Relaxed structures: Ag2HgI4

One point defect at a time was put into Ag2HgI4: Hg-on-Ag antisite (site 1 of 2); Ag vacancy (site 2 of 2). The perfect cell has 35 atoms. Its lattice was held, and the atoms relaxed.

Ag2HgI4 (I-4), relaxed in r2SCAN:
{"group": "I-4", "cell": {"a": 6.43, "c": 12.921}, "sites": [["Ag", "2a", 0, 0, 0], ["Ag", "2c", 0, 0.5, 0.25], ["Hg", "2b", 0, 0, 0.5], ["I", "8g", 0.2353, 0.2638, 0.6319]]}

A neutral Hg-on-Ag antisite (site 1 of 2) in Ag2HgI4 (I-4), 35-atom cell, spin-polarized, relaxed in r2SCAN:
{"group": "I-4", "cell": {"a": 14.378, "c": 12.921}, "sites": [["Ag", "2d", 0, 0.5, 0.75], ["Ag", "8g", 0.1011, 0.7979, 0.2523], ["Ag", "8g", 0.1048, 0.2974, 0.4986], ["Hg", "2a", 0, 0, 0], ["Hg", "2b", 0, 0, 0.5], ["Hg", "8g", 0.0984, 0.3061, 0.9984], ["I", "8g", 0.0434, 0.1667, 0.8553], ["I", "8g", 0.0474, 0.6595, 0.631], ["I", "8g", 0.0482, 0.6409, 0.133], ["I", "8g", 0.0581, 0.1462, 0.3671], ["I", "8g", 0.2408, 0.7579, 0.8699]]}

A neutral Hg-on-Ag antisite (site 1 of 2) in Ag2HgI4 (I-4), 35-atom cell, spin-polarized, relaxed in PBEsol (doubtful):
{"group": "I-4", "cell": {"a": 14.092, "c": 12.623}, "sites": [["Ag", "2d", 0, 0.5, 0.75], ["Ag", "8g", 0.0995, 0.7986, 0.2505], ["Ag", "8g", 0.1031, 0.2974, 0.5002], ["Hg", "2a", 0, 0, 0], ["Hg", "2b", 0, 0, 0.5], ["Hg", "8g", 0.1004, 0.3092, 0.9991], ["I", "8g", 0.0409, 0.1621, 0.8583], ["I", "8g", 0.0471, 0.6639, 0.6375], ["I", "8g", 0.0499, 0.6381, 0.1343], ["I", "8g", 0.0607, 0.1471, 0.3647], ["I", "8g", 0.2406, 0.7555, 0.8664]]}

A neutral Ag vacancy (site 2 of 2) in Ag2HgI4 (I-4), 35-atom cell, relaxed in r2SCAN:
{"group": "I-4", "cell": {"a": 14.378, "c": 12.921}, "sites": [["Ag", "2a", 0, 0, 0], ["Ag", "8g", 0.0965, 0.3013, 0.5022], ["Ag", "8g", 0.1006, 0.8021, 0.2499], ["Hg", "2b", 0, 0, 0.5], ["Hg", "8g", 0.1049, 0.3098, 0.9961], ["I", "8g", 0.0428, 0.1541, 0.8716], ["I", "8g", 0.0476, 0.6444, 0.1308], ["I", "8g", 0.048, 0.6516, 0.6372], ["I", "8g", 0.0587, 0.1475, 0.3687], ["I", "8g", 0.2429, 0.7531, 0.8695]]}

A neutral Ag vacancy (site 2 of 2) in Ag2HgI4 (I-4), 35-atom cell, relaxed in PBEsol:
{"group": "I-4", "cell": {"a": 14.092, "c": 12.623}, "sites": [["Ag", "2a", 0, 0, 0], ["Ag", "8g", 0.0964, 0.3008, 0.5034], ["Ag", "8g", 0.1001, 0.8007, 0.2502], ["Hg", "2b", 0, 0, 0.5], ["Hg", "8g", 0.1042, 0.3086, 0.995], ["I", "8g", 0.0411, 0.1528, 0.8683], ["I", "8g", 0.0476, 0.6527, 0.6408], ["I", "8g", 0.0485, 0.6418, 0.1318], ["I", "8g", 0.0605, 0.1487, 0.367], ["I", "8g", 0.241, 0.7531, 0.8675]]}
